Relaxed structures from a DFT study of Gd on Nb's site in Nb2O5 (C2/c)

They can include metastable forms and reference structures, such as a clean host or a free molecule. Learned potentials proposed many of the starting structures, and made any amorphous part.

A periodic cell (GdNb19O50, charge -2), relaxed in r2SCAN:
70
Lattice="6.3972 -7.3394 0.0298 -7.8231 -2.4465 5.3619 -4.9713 -7.3394 -5.4214" pbc="T T T"
Nb -0.736 -13.508 -4.053
Nb -3.538 -11.061 -4.058
O -5.592 -7.128 -4.065
Gd -3.641 -6.204 -4.071
O -1.804 -15.037 -3.365
O -1.71 -10.162 -3.425
O 2.027 -11.808 -2.856
O -4.231 -9.467 -2.919
O -7.088 -10.028 -2.553
O -0.675 -12.519 -2.49
O -0.728 -7.604 -2.52
O -3.207 -11.827 -2.045
O 3.174 -9.389 -1.989
O -3.233 -6.985 -1.887
O -6.062 -12.582 -1.45
Nb -4.331 -13.474 -1.394
Nb -1.451 -11.021 -1.367
Nb -7.823 -8.493 -1.377
Nb 2.136 -6.068 -1.365
Nb 2.104 -10.911 -1.32
O 0.323 -10.194 -1.321
Nb -4.248 -8.537 -1.344
O -6.028 -7.792 -1.327
Nb -1.448 -6.056 -1.331
O 0.357 -5.353 -1.326
O -8.803 -11.926 -0.792
O -2.419 -14.289 -0.697
O -2.439 -9.424 -0.686
O 3.924 -6.973 -0.698
O -2.461 -4.519 -0.689
O -5.003 -14.915 -0.512
O -4.955 -10.076 -0.2
O 1.435 -7.66 -0.24
O -4.973 -5.158 -0.202
O 1.429 -2.757 -0.193
O -7.785 -9.501 0.141
O -7.762 -14.434 0.165
O -1.401 -11.931 0.202
O -1.397 -7.056 0.203
O -1.438 -2.194 0.157
O -10.218 -10.306 0.534
O -3.946 -12.598 0.669
O -3.946 -7.709 0.705
O 2.414 -5.261 0.663
O -3.943 -2.789 0.721
O -6.739 -11.79 1.267
Nb -4.979 -11.074 1.336
Nb -8.553 -11.043 1.311
Nb -2.133 -8.627 1.323
O -6.754 -6.879 1.331
Nb -8.553 -6.157 1.326
Nb -4.976 -6.152 1.326
O -0.364 -4.407 1.335
O -0.351 -9.341 1.393
Nb 1.419 -8.552 1.353
Nb -2.162 -3.709 1.361
O -3.157 -10.143 2.005
O -9.491 -7.649 2.039
O -3.151 -5.268 1.984
O 0.718 -6.958 2.373
O -5.704 -9.507 2.46
O -5.658 -4.642 2.496
O -8.511 -5.115 2.837
O -2.127 -7.62 2.853
O -4.644 -6.993 3.365
O -4.656 -2.078 3.371
Nb -2.806 -6.1 4.038
Nb -5.653 -3.625 4.042
Nb -2.835 -10.951 4.055
O -1.041 -10.225 4.104

A periodic cell (GdNb19O50), relaxed in r2SCAN:
70
Lattice="6.3972 -7.3394 0.0298 -7.8231 -2.4465 5.3619 -4.9713 -7.3394 -5.4214" pbc="T T T"
O -5.726 -7.219 -4.161
Nb -0.808 -13.492 -4.072
Nb -3.524 -11.02 -4.072
Gd -3.766 -6.422 -4.118
O -1.69 -10.157 -3.417
O -1.848 -15.037 -3.34
O 2.874 -11.801 -2.908
O -4.214 -9.45 -2.922
O -0.781 -7.502 -2.62
O -0.611 -12.562 -2.492
O -7.101 -10.012 -2.547
O -3.14 -11.856 -2.037
O 3.169 -9.345 -1.952
O -3.252 -7.005 -1.88
O 0.456 -10.369 -1.519
O -6.085 -12.591 -1.436
Nb -1.458 -11.008 -1.443
Nb -7.821 -8.471 -1.385
Nb 2.076 -6.048 -1.378
O 0.283 -5.354 -1.396
Nb -4.364 -13.468 -1.304
Nb -4.264 -8.566 -1.312
O -6.022 -7.785 -1.335
Nb -1.49 -6.131 -1.26
Nb 2.228 -10.849 -1.14
O -8.815 -11.938 -0.797
O -2.377 -9.434 -0.701
O 3.868 -6.965 -0.718
O -2.44 -14.306 -0.632
O -2.434 -4.565 -0.576
O -5.02 -14.899 -0.422
O -4.95 -5.226 -0.274
O -4.934 -10.088 -0.187
O 1.389 -7.647 -0.234
O 1.418 -2.77 -0.22
O -7.756 -9.523 0.113
O -7.766 -14.436 0.184
O -1.354 -11.873 0.217
O -1.456 -2.238 0.169
O -1.361 -7.09 0.26
O -10.203 -10.322 0.495
O -3.919 -12.535 0.629
O 2.382 -5.26 0.65
O -3.933 -7.736 0.713
O -3.96 -2.804 0.651
O -6.727 -11.829 1.28
Nb -8.526 -11.028 1.255
O -6.808 -6.885 1.325
Nb -4.98 -6.176 1.292
Nb -8.497 -5.961 1.27
Nb -5.001 -11.052 1.381
O -0.346 -9.386 1.396
Nb -2.134 -8.675 1.361
Nb 1.359 -8.46 1.402
O -0.328 -4.43 1.399
Nb -2.105 -3.749 1.407
O -3.159 -10.156 2.046
O -3.178 -5.28 1.985
O -9.943 -7.37 2.199
O -5.741 -9.491 2.44
O 0.668 -6.958 2.42
O -5.672 -4.653 2.433
O -2.124 -7.646 2.876
O -8.509 -5.064 2.853
O -4.671 -6.999 3.357
O -4.659 -2.089 3.351
Nb -2.828 -6.132 4.034
Nb -5.632 -3.647 3.981
Nb -2.822 -10.904 4.131
O -1.011 -10.213 4.153

A periodic cell (GdNb47O120, charge -2), relaxed in r2SCAN:
168
Lattice="-12.7944 0 -0.0595 -3.5454 7.3394 -10.813 -3.5454 -7.3394 -10.813" pbc="T T T"
O -7.734 0.239 -20.269
O -10.353 -0.347 -19.599
O -12.848 0.267 -19.136
O -15.657 -0.273 -18.776
O -11.762 -2.089 -18.265
O -18.16 0.354 -18.152
Nb -9.951 -1.163 -17.61
Nb -6.376 -1.196 -17.554
O -8.163 -0.463 -17.551
Nb -16.363 1.284 -17.599
Nb -12.789 1.256 -17.605
O -14.565 1.988 -17.565
O -17.359 -2.092 -16.952
O -10.964 0.375 -16.947
O -17.371 2.833 -16.946
O -7.093 -2.74 -16.417
O -13.469 -0.278 -16.424
O -7.085 2.181 -16.403
O -9.953 -2.17 -16.079
O -16.332 0.285 -16.061
O -9.942 2.732 -16.048
O -12.46 -2.825 -15.583
O -12.456 2.086 -15.561
O -6.067 -0.372 -15.502
O -8.862 -4.444 -14.901
Nb -10.648 -3.706 -14.907
Nb -7.081 -3.714 -14.871
O -15.266 -1.992 -14.931
Nb -17.047 -1.259 -14.915
Nb -13.472 -1.292 -14.891
O -8.862 0.459 -14.897
Nb -10.655 1.18 -14.904
Nb -7.082 1.186 -14.875
O -15.275 2.909 -14.904
Nb -17.056 3.647 -14.9
Nb -13.485 3.632 -14.915
O -11.669 -0.353 -14.275
O -11.659 4.508 -14.26
O -5.287 -2.804 -14.211
O -5.273 2.094 -14.201
O -14.131 -4.518 -13.901
O -14.21 0.283 -13.753
O -14.168 5.153 -13.753
O -7.81 -2.166 -13.727
O -7.793 2.736 -13.719
O -17.052 -5.151 -13.404
O -10.628 -2.733 -13.372
O -17.046 -0.272 -13.381
O -10.632 2.15 -13.357
O -17.036 4.645 -13.372
O -13.133 -2.04 -12.901
O -13.16 2.793 -12.873
O -6.78 -4.523 -12.838
O -6.779 0.368 -12.833
O -6.771 5.277 -12.827
O -16.02 -2.811 -12.283
Nb -11.388 -6.06 -12.201
Nb -7.827 -6.053 -12.196
O -9.603 -5.324 -12.224
Nb -14.281 -3.705 -12.24
Nb -4.964 -3.612 -12.16
Nb -11.423 -1.207 -12.204
Nb -7.835 -1.17 -12.195
O -9.601 -0.458 -12.231
Nb -14.191 1.266 -12.222
Nb -4.972 1.264 -12.164
O -15.983 1.991 -12.214
Nb -11.346 3.687 -12.201
Nb -7.784 3.729 -12.185
O -9.567 4.44 -12.199
Nb -14.163 6.164 -12.211
Nb -4.963 6.192 -12.146
O -12.374 -4.514 -11.556
O -12.347 5.218 -11.611
O -6.008 -2.092 -11.514
O -12.397 0.372 -11.543
O -5.994 2.811 -11.515
O -14.95 -5.154 -11.38
O -14.915 4.566 -11.095
O -8.538 -2.703 -11.022
O -14.913 -0.273 -11.048
O -8.518 2.169 -11.036
O -8.541 7.072 -11.04
O -11.336 -7.046 -10.67
O -11.354 -2.144 -10.656
O -11.354 2.718 -10.651
O -4.976 5.149 -10.655
O -4.939 -4.63 -10.633
O -4.97 0.282 -10.63
O -13.775 6.809 -10.286
O -7.558 -5.234 -10.183
O -13.907 -2.817 -10.192
O -7.493 -0.356 -10.15
O -13.884 2.086 -10.165
O -7.493 4.539 -10.146
Gd -15.016 -6.211 -9.526
Nb -5.741 -6.157 -9.479
O -10.317 -4.424 -9.497
Nb -12.116 -3.716 -9.5
Nb -8.542 -3.699 -9.489
O -3.908 -1.979 -9.477
Nb -14.906 -1.273 -9.524
Nb -5.699 -1.271 -9.478
O -10.295 0.452 -9.495
Nb -12.082 1.182 -9.503
Nb -8.516 1.189 -9.5
O -3.898 2.917 -9.454
Nb -14.9 3.64 -9.533
Nb -5.688 3.63 -9.474
O -10.304 5.335 -9.53
Nb -12.104 6.09 -9.504
Nb -8.542 6.082 -9.504
O -13.111 -0.357 -8.856
O -13.041 -5.213 -8.776
O -6.719 -2.807 -8.826
O -6.706 2.086 -8.83
O -13.09 4.51 -8.849
O -9.229 2.742 -8.361
O -2.95 -4.462 -8.29
O -9.244 -2.15 -8.327
O -2.836 0.285 -8.305
O -2.797 5.204 -8.315
O -12.079 -2.691 -7.979
O -12.076 2.156 -7.959
O -5.676 4.633 -7.951
O -5.693 -5.157 -7.916
O -5.684 -0.279 -7.946
O -8.232 -4.534 -7.455
O -14.598 -2.051 -7.469
O -8.203 0.371 -7.454
O -14.599 2.812 -7.468
Nb -6.392 -3.644 -6.786
Nb -12.79 -1.182 -6.803
Nb -9.218 -1.173 -6.785
O -11.008 -0.443 -6.785
Nb -6.397 1.262 -6.78
Nb -2.824 1.265 -6.77
O -4.611 1.992 -6.777
Nb -12.795 3.713 -6.812
Nb -9.225 3.71 -6.811
O -11.01 4.441 -6.809
Nb -2.844 -3.59 -6.743
O -4.64 -2.86 -6.712
O -13.814 0.371 -6.15
O -7.434 -2.087 -6.133
O -7.416 2.809 -6.147
O -9.932 2.127 -5.703
O -9.955 -2.724 -5.638
O -3.534 -0.274 -5.602
O -12.784 -2.158 -5.262
O -6.384 0.274 -5.25
O -12.78 2.725 -5.277
O -2.509 -2.782 -4.664
O -8.91 -0.359 -4.748
O -2.514 2.087 -4.718
O -5.325 -1.981 -4.062
Nb -7.127 -1.268 -4.082
Nb -3.55 -1.247 -4.054
O -11.717 0.465 -4.085
Nb -13.504 1.185 -4.113
Nb -9.938 1.222 -4.118
O -8.11 2.075 -3.46
O -1.727 -0.347 -3.376
O -4.269 0.299 -2.923
O -7.114 -0.283 -2.55
O -9.628 0.377 -2.079
O -12.41 -0.448 -1.357
O -2.49 0.371 -0.721

A periodic cell (GdNb47O120), relaxed in r2SCAN:
168
Lattice="-12.7944 0 -0.0595 -3.5454 7.3394 -10.813 -3.5454 -7.3394 -10.813" pbc="T T T"
O -7.884 0.154 -20.33
O -10.426 -0.344 -19.567
O -12.896 0.261 -19.117
O -15.73 -0.139 -18.85
O -11.787 -2.092 -18.247
O -18.201 0.361 -18.115
Nb -9.979 -1.166 -17.59
Nb -12.839 1.243 -17.592
O -14.618 1.987 -17.591
Nb -6.405 -1.212 -17.513
O -8.185 -0.469 -17.538
Nb -16.403 1.23 -17.507
O -17.374 -2.079 -16.917
O -10.994 0.373 -16.928
O -17.325 2.831 -16.826
O -7.05 2.147 -16.465
O -7.115 -2.746 -16.388
O -13.504 -0.265 -16.397
O -9.976 -2.165 -16.054
O -9.93 2.745 -16.06
O -16.317 0.269 -15.984
O -12.486 -2.81 -15.558
O -12.451 2.092 -15.561
O -6.075 -0.37 -15.465
O -8.899 -4.445 -14.874
Nb -10.682 -3.689 -14.881
O -15.295 -2.005 -14.895
Nb -17.091 -1.298 -14.856
Nb -13.518 -1.294 -14.865
O -8.864 0.48 -14.904
Nb -10.657 1.188 -14.912
Nb -7.082 1.21 -14.888
O -15.237 2.899 -14.85
Nb -16.986 3.638 -14.852
Nb -13.443 3.651 -14.912
Nb -7.126 -3.723 -14.838
O -11.658 4.527 -14.256
O -5.321 -2.824 -14.171
O -11.682 -0.345 -14.241
O -5.282 2.123 -14.184
O -14.167 -4.546 -13.835
O -14.183 5.168 -13.774
O -7.833 -2.164 -13.7
O -14.223 0.293 -13.726
O -7.796 2.751 -13.742
O -17.075 -5.156 -13.355
O -10.64 2.166 -13.371
O -17.041 4.696 -13.363
O -10.654 -2.724 -13.338
O -17.074 -0.28 -13.345
O -13.151 -2.037 -12.879
O -13.157 2.814 -12.862
O -6.817 -4.527 -12.807
O -6.803 0.376 -12.828
O -6.779 5.278 -12.844
O -16.065 -2.809 -12.263
Nb -11.449 -1.135 -12.256
Nb -11.428 -6.04 -12.179
Nb -7.882 -6.045 -12.177
O -9.642 -5.3 -12.204
Nb -14.328 -3.698 -12.184
Nb -7.845 -1.154 -12.178
O -9.625 -0.445 -12.225
Nb -14.22 1.313 -12.219
O -16.016 2.02 -12.216
Nb -11.34 3.696 -12.192
Nb -7.784 3.729 -12.192
O -9.564 4.45 -12.202
Nb -14.176 6.154 -12.223
Nb -5 -3.624 -12.114
Nb -4.996 1.264 -12.148
Nb -4.97 6.222 -12.123
O -12.355 5.227 -11.595
O -12.406 -4.505 -11.479
O -6.047 -2.094 -11.494
O -12.419 0.393 -11.539
O -6.018 2.809 -11.503
O -14.971 -5.105 -11.244
O -14.928 4.575 -11.089
O -8.589 -2.693 -10.996
O -14.956 -0.212 -11.033
O -8.534 2.17 -11.042
O -8.575 7.074 -11.029
O -11.337 -7.046 -10.67
O -5.01 5.134 -10.668
O -4.954 -4.631 -10.579
O -11.357 -2.06 -10.615
O -4.994 0.286 -10.609
O -11.352 2.729 -10.645
O -13.779 6.824 -10.303
O -7.616 -5.231 -10.177
O -13.917 -2.715 -10.213
O -13.893 2.116 -10.154
O -7.514 -0.354 -10.135
O -7.517 4.539 -10.145
Gd -15.169 -6.408 -9.554
Nb -12.093 -3.493 -9.565
Nb -5.843 -6.156 -9.474
O -10.404 -4.413 -9.46
Nb -8.595 -3.68 -9.469
O -3.916 -1.972 -9.463
Nb -5.718 -1.266 -9.462
Nb -14.946 -1.193 -9.506
O -10.313 0.47 -9.48
Nb -12.095 1.211 -9.482
Nb -8.534 1.205 -9.498
Nb -5.702 3.636 -9.465
Nb -14.914 3.664 -9.516
O -10.332 5.323 -9.5
Nb -12.113 6.093 -9.51
Nb -8.563 6.067 -9.499
O -3.908 2.937 -9.431
O -6.745 -2.82 -8.836
O -13.124 -0.321 -8.825
O -6.72 2.089 -8.82
O -13.107 4.543 -8.821
O -13.521 -4.914 -8.608
O -14.893 -4.46 -8.362
O -9.26 -2.151 -8.304
O -2.862 0.331 -8.285
O -9.246 2.742 -8.343
O -2.812 5.256 -8.318
O -12.101 -2.638 -7.954
O -5.65 -5.192 -7.913
O -5.7 -0.287 -7.925
O -12.087 2.182 -7.938
O -5.704 4.646 -7.947
O -8.21 -4.555 -7.446
O -14.62 -1.978 -7.414
O -8.209 0.378 -7.444
O -14.618 2.843 -7.447
O -4.533 -3.017 -6.895
Nb -6.419 -3.663 -6.806
Nb -9.213 -1.154 -6.765
Nb -12.785 -1.12 -6.757
O -10.996 -0.419 -6.761
Nb -6.416 1.281 -6.774
O -4.629 2.012 -6.755
Nb -12.804 3.73 -6.781
Nb -9.246 3.713 -6.796
O -11.028 4.467 -6.785
Nb -2.842 1.309 -6.742
Nb -2.74 -3.498 -6.574
O -7.401 -2.09 -6.152
O -13.824 0.408 -6.127
O -7.44 2.814 -6.127
O -9.96 2.145 -5.672
O -9.94 -2.724 -5.643
O -3.539 -0.27 -5.592
O -12.796 -2.142 -5.241
O -6.394 0.292 -5.244
O -12.798 2.747 -5.241
O -2.519 -2.79 -4.734
O -8.908 -0.354 -4.743
O -2.541 2.092 -4.691
O -5.319 -1.98 -4.107
Nb -7.127 -1.234 -4.072
O -11.739 0.465 -4.067
Nb -13.516 1.21 -4.083
Nb -9.962 1.234 -4.092
Nb -3.585 -1.179 -4.012
O -1.744 -0.334 -3.365
O -8.138 2.088 -3.433
O -4.326 0.319 -2.937
O -7.107 -0.269 -2.54
O -9.633 0.378 -2.066
O -12.41 -0.415 -1.294
O -2.55 0.377 -0.741

A periodic cell (GdNb19O50), relaxed in r2SCAN:
70
Lattice="6.3972 -7.3394 0.0298 -7.8231 -2.4465 5.3619 -4.9713 -7.3394 -5.4214" pbc="T T T"
Nb -3.572 -10.964 -4.157
O -5.631 -7.082 -4.095
Nb -0.806 -13.492 -4.036
Gd -3.786 -6.008 -3.91
O -1.745 -10.109 -3.426
O -1.862 -14.964 -3.324
O 1.933 -11.586 -2.901
O -4.254 -9.439 -2.944
O -0.714 -12.43 -2.505
O -7.005 -10.039 -2.534
O -0.739 -7.593 -2.505
O -3.253 -11.778 -2.134
O 3.197 -9.35 -1.974
O -3.314 -6.936 -1.923
Nb -4.131 -13.233 -1.41
Nb -1.356 -10.898 -1.368
Nb -7.905 -8.567 -1.384
Nb -4.298 -8.517 -1.361
Nb -1.435 -6.043 -1.36
Nb 2.117 -6.049 -1.373
O -6.001 -12.792 -1.29
Nb 2.164 -10.881 -1.274
O -6.124 -7.841 -1.338
O 0.337 -5.307 -1.333
O 0.352 -10.111 -1.211
O -2.553 -14.329 -0.672
O -8.829 -11.876 -0.71
O -2.481 -9.395 -0.73
O 3.894 -6.94 -0.689
O -2.474 -4.498 -0.703
O 1.381 -2.724 -0.308
O -4.958 -10.112 -0.217
O -10.346 -9.155 -0.23
O 1.404 -7.533 -0.157
O -4.982 -5.135 -0.225
O -1.533 -11.937 0.126
O -7.721 -14.437 0.169
O -7.825 -9.559 0.164
O -1.436 -7.028 0.193
O -1.379 -2.178 0.165
O -3.89 -2.708 0.648
O -4.054 -12.723 0.655
O -10.395 -10.299 0.713
O -3.984 -7.68 0.685
O 2.413 -5.173 0.653
Nb -8.433 -11.076 1.35
O -0.395 -9.314 1.345
Nb -2.166 -8.558 1.315
O -6.75 -6.855 1.318
Nb -8.536 -6.152 1.345
Nb -4.976 -6.094 1.334
O -6.698 -11.8 1.361
Nb -4.916 -11.039 1.355
Nb 1.384 -8.576 1.359
O -0.352 -4.424 1.355
Nb -2.137 -3.678 1.36
O -3.178 -10.127 1.974
O -3.153 -5.216 2.01
O -9.518 -7.629 2.06
O -5.73 -9.501 2.459
O -5.698 -4.572 2.453
O 0.638 -7.149 2.686
O -8.543 -5.081 2.815
O -2.151 -7.606 2.874
O -4.486 -2.232 3.094
O -4.652 -6.956 3.372
O -1.067 -10.201 3.996
Nb -5.678 -3.577 4.015
Nb -2.851 -10.914 4.078
Nb -2.852 -6.09 4.064

A periodic cell (GdNb19O50), relaxed in HSE06:
70
Lattice="6.3972 -7.3394 0.0298 -7.8231 -2.4465 5.3619 -4.9713 -7.3394 -5.4214" pbc="T T T"
O -5.745 -7.137 -4.165
Nb -0.841 -13.491 -4.088
Gd -3.749 -6.432 -4.089
Nb -3.51 -11.015 -4.05
O -1.677 -10.122 -3.405
O -1.853 -15.019 -3.335
O 2.91 -11.825 -2.86
O -4.182 -9.458 -2.859
O -0.829 -7.485 -2.688
O -0.659 -12.531 -2.569
O -7.145 -10.005 -2.624
O -3.125 -11.854 -2.035
O 3.169 -9.373 -1.96
O -3.254 -7.038 -1.853
Nb -1.477 -11.011 -1.462
O 0.485 -10.462 -1.494
O -6.092 -12.683 -1.426
Nb -7.833 -8.486 -1.399
O -6.025 -7.886 -1.351
Nb 2.098 -6.062 -1.366
O 0.292 -5.462 -1.389
Nb -4.363 -13.491 -1.287
Nb -4.255 -8.577 -1.291
Nb -1.498 -6.132 -1.275
Nb 2.245 -10.844 -1.128
O -8.809 -11.967 -0.794
O -2.376 -9.466 -0.696
O 3.869 -7.001 -0.715
O -2.419 -14.339 -0.63
O -2.419 -4.583 -0.565
O -4.972 -14.876 -0.386
O 1.417 -7.626 -0.15
O -4.911 -5.216 -0.199
O -4.911 -10.064 -0.122
O 1.452 -2.759 -0.142
O -7.795 -9.535 0.046
O -7.811 -14.455 0.109
O -1.476 -2.231 0.104
O -1.384 -11.89 0.151
O -1.403 -7.094 0.197
O -10.19 -10.329 0.469
O -3.928 -12.514 0.628
O 2.373 -5.23 0.648
O -3.962 -2.788 0.617
O -3.943 -7.711 0.71
Nb -8.546 -11.016 1.244
Nb -8.497 -5.938 1.237
O -6.722 -11.715 1.289
O -6.799 -6.778 1.32
Nb -4.959 -6.162 1.313
Nb -4.983 -11.044 1.387
O -0.363 -9.282 1.389
Nb -2.155 -8.655 1.352
Nb 1.365 -8.453 1.427
O -0.327 -4.334 1.412
Nb -2.111 -3.742 1.382
O -3.152 -10.123 2.046
O -3.163 -5.25 1.989
O -9.948 -7.347 2.224
O -5.703 -9.513 2.51
O 0.699 -6.98 2.481
O -5.633 -4.671 2.501
O -2.158 -7.631 2.82
O -8.536 -5.047 2.775
O -4.674 -2.121 3.346
O -4.684 -7.032 3.353
Nb -2.845 -6.135 4.02
Nb -5.618 -3.659 3.997
Nb -2.836 -10.914 4.105
O -7.411 -2.972 4.117

A periodic cell (GdNb19O50, charge -2), relaxed in HSE06:
70
Lattice="6.3972 -7.3394 0.0298 -7.8231 -2.4465 5.3619 -4.9713 -7.3394 -5.4214" pbc="T T T"
Nb -0.778 -13.499 -4.065
O -5.633 -7.045 -4.068
Gd -3.626 -6.213 -4.056
Nb -3.532 -11.048 -4.042
O -1.807 -15.023 -3.359
O -1.709 -10.131 -3.423
O 2.059 -11.818 -2.774
O -4.2 -9.474 -2.849
O -0.723 -12.492 -2.559
O -7.125 -10.022 -2.619
O -0.769 -7.592 -2.596
O -3.206 -11.838 -2.053
O 3.17 -9.409 -1.992
O -3.23 -7.021 -1.869
Nb -4.322 -13.482 -1.381
O -6.075 -12.676 -1.449
Nb -1.468 -11.019 -1.386
Nb -7.83 -8.506 -1.391
Nb 2.148 -6.08 -1.353
Nb 2.113 -10.907 -1.293
O 0.324 -10.285 -1.313
Nb -4.235 -8.548 -1.318
O -6.027 -7.895 -1.336
Nb -1.455 -6.068 -1.339
O 0.358 -5.459 -1.33
O -8.796 -11.959 -0.79
O -2.4 -14.324 -0.692
O -2.437 -9.444 -0.675
O 3.922 -7.003 -0.698
O -2.45 -4.549 -0.686
O -4.956 -14.885 -0.482
O 1.464 -7.645 -0.166
O -4.917 -10.062 -0.128
O -4.939 -5.141 -0.134
O 1.46 -2.746 -0.126
O -7.806 -14.448 0.094
O -1.439 -11.941 0.128
O -7.814 -9.52 0.071
O -1.427 -7.065 0.144
O -1.473 -2.198 0.091
O -10.193 -10.32 0.507
O -3.95 -12.574 0.673
O -3.949 -7.679 0.704
O 2.391 -5.228 0.654
O -3.945 -2.762 0.719
O -6.726 -11.695 1.279
Nb -8.56 -11.048 1.291
Nb -2.146 -8.613 1.314
O -6.747 -6.774 1.325
Nb -8.555 -6.137 1.312
Nb -4.96 -6.143 1.34
O -0.365 -4.305 1.341
Nb -2.173 -3.7 1.343
Nb -4.96 -11.068 1.353
O -0.357 -9.238 1.388
Nb 1.432 -8.545 1.375
O -3.146 -10.11 2.01
O -3.146 -5.234 1.984
O -9.452 -7.606 2.05
O 0.752 -6.976 2.435
O -5.669 -9.522 2.526
O -5.623 -4.661 2.555
O -2.161 -7.604 2.793
O -8.544 -5.091 2.772
O -4.657 -7.024 3.358
O -4.663 -2.112 3.37
Nb -2.85 -10.957 4.037
Nb -2.824 -6.109 4.02
Nb -5.636 -3.643 4.048
O -1.037 -10.328 4.101

A periodic cell (GdNb19O50, charge -1, net moment 1 μB), relaxed in HSE06:
70
Lattice="6.3972 -7.3394 0.0298 -7.8231 -2.4465 5.3619 -4.9713 -7.3394 -5.4214" pbc="T T T"
Nb -0.795 -13.5 -4.053
Nb -3.518 -11.003 -4.081
O -5.647 -7.044 -4.058
Gd -3.628 -6.283 -3.975
O -1.821 -15.018 -3.351
O -1.709 -10.126 -3.42
O -4.192 -9.445 -2.859
O 2.055 -11.812 -2.796
O -0.748 -12.479 -2.55
O -7.143 -10.029 -2.597
O -0.78 -7.588 -2.6
O -3.218 -11.803 -2.054
O 3.182 -9.414 -1.992
O -3.239 -7.023 -1.834
Nb -4.214 -13.345 -1.478
O -6.026 -12.789 -1.385
Nb -1.392 -10.971 -1.376
Nb -7.826 -8.526 -1.406
Nb 2.162 -10.932 -1.3
O 0.364 -10.265 -1.287
Nb -4.239 -8.564 -1.297
O -6.045 -7.889 -1.336
Nb -1.432 -6.073 -1.328
Nb 2.152 -6.086 -1.349
O 0.365 -5.449 -1.322
O -8.787 -11.961 -0.796
O -2.553 -14.371 -0.7
O -2.432 -9.446 -0.679
O 3.919 -7.001 -0.685
O -2.441 -4.544 -0.677
O -4.964 -14.901 -0.478
O 1.463 -7.632 -0.156
O 1.446 -2.74 -0.17
O -4.924 -10.071 -0.133
O -4.927 -5.151 -0.146
O -7.797 -14.458 0.106
O -1.452 -11.965 0.091
O -7.817 -9.514 0.068
O -1.468 -2.197 0.099
O -1.422 -7.064 0.154
O -10.192 -10.319 0.487
O -3.948 -12.565 0.671
O -3.952 -7.686 0.715
O 2.393 -5.203 0.662
O -3.94 -2.761 0.72
O -6.729 -11.69 1.282
Nb -8.555 -11.042 1.282
Nb -2.152 -8.611 1.327
O -6.762 -6.768 1.295
Nb -8.58 -6.133 1.326
Nb -4.972 -6.145 1.333
Nb -2.163 -3.709 1.347
Nb -4.959 -11.072 1.358
O -0.357 -9.237 1.384
Nb 1.433 -8.573 1.359
O -0.351 -4.293 1.382
O -3.148 -10.112 2.013
O -3.125 -5.235 1.982
O -9.466 -7.608 2.066
O 0.748 -6.949 2.434
O -5.671 -9.522 2.531
O -5.616 -4.658 2.536
O -2.155 -7.616 2.811
O -8.539 -5.093 2.778
O -4.648 -7.021 3.363
O -4.681 -2.102 3.353
Nb -2.85 -10.951 4.046
Nb -2.849 -6.137 4.031
Nb -5.639 -3.629 4.02
O -1.038 -10.323 4.094

A periodic cell (GdNb19O50), relaxed in DD-RSH-CAM:
70
Lattice="6.3972 -7.3394 0.0298 -7.8231 -2.4465 5.3619 -4.9713 -7.3394 -5.4214" pbc="T T T"
O 0.651 -14.438 -4.134
Nb -0.853 -13.49 -4.096
Gd -3.735 -6.43 -4.078
Nb -3.507 -11.009 -4.043
O -1.676 -10.108 -3.399
O -1.853 -15.012 -3.33
O 2.927 -11.83 -2.844
O -4.169 -9.464 -2.84
O -0.852 -7.474 -2.715
O -0.684 -12.516 -2.596
O -7.164 -10 -2.646
O -3.122 -11.851 -2.041
O 3.17 -9.384 -1.966
O -3.258 -7.05 -1.845
Nb -1.48 -11.013 -1.474
O 0.493 -10.495 -1.489
O -6.095 -12.72 -1.424
Nb -7.837 -8.494 -1.407
O -6.027 -7.924 -1.354
Nb 2.104 -6.072 -1.357
O 0.293 -5.506 -1.385
Nb -4.362 -13.496 -1.278
Nb -4.252 -8.586 -1.283
Nb -1.503 -6.139 -1.283
Nb 2.25 -10.849 -1.123
O -8.807 -11.979 -0.79
O -2.377 -9.477 -0.693
O 3.869 -7.014 -0.71
O -2.409 -14.35 -0.625
O -2.415 -4.591 -0.558
O -4.954 -14.868 -0.37
O -4.893 -5.209 -0.176
O -4.897 -10.054 -0.098
O 1.431 -7.616 -0.12
O 1.465 -2.752 -0.121
O -7.81 -9.544 0.024
O -7.834 -14.464 0.085
O -1.398 -11.894 0.129
O -1.486 -2.232 0.086
O -1.418 -7.101 0.177
O -10.185 -10.333 0.454
O -3.931 -12.507 0.624
O 2.369 -5.218 0.646
O -3.959 -2.782 0.604
O -3.944 -7.702 0.705
Nb -8.55 -11.01 1.234
Nb -8.497 -5.925 1.223
O -6.72 -11.675 1.291
Nb -2.163 -8.646 1.347
O -6.793 -6.737 1.317
Nb -4.951 -6.153 1.323
Nb -4.977 -11.038 1.396
O -0.369 -9.243 1.391
Nb 1.366 -8.448 1.441
O -0.328 -4.302 1.418
Nb -2.111 -3.735 1.374
O -3.158 -5.239 1.993
O -3.152 -10.111 2.05
O -9.942 -7.341 2.24
O -5.689 -9.524 2.533
O 0.714 -6.988 2.504
O -5.616 -4.681 2.521
O -8.548 -5.037 2.75
O -2.173 -7.623 2.801
O -4.69 -7.046 3.347
O -4.68 -2.132 3.338
Nb -2.855 -6.142 4.013
Nb -5.616 -3.666 4.003
Nb -2.84 -10.923 4.094
O -7.414 -3.007 4.114
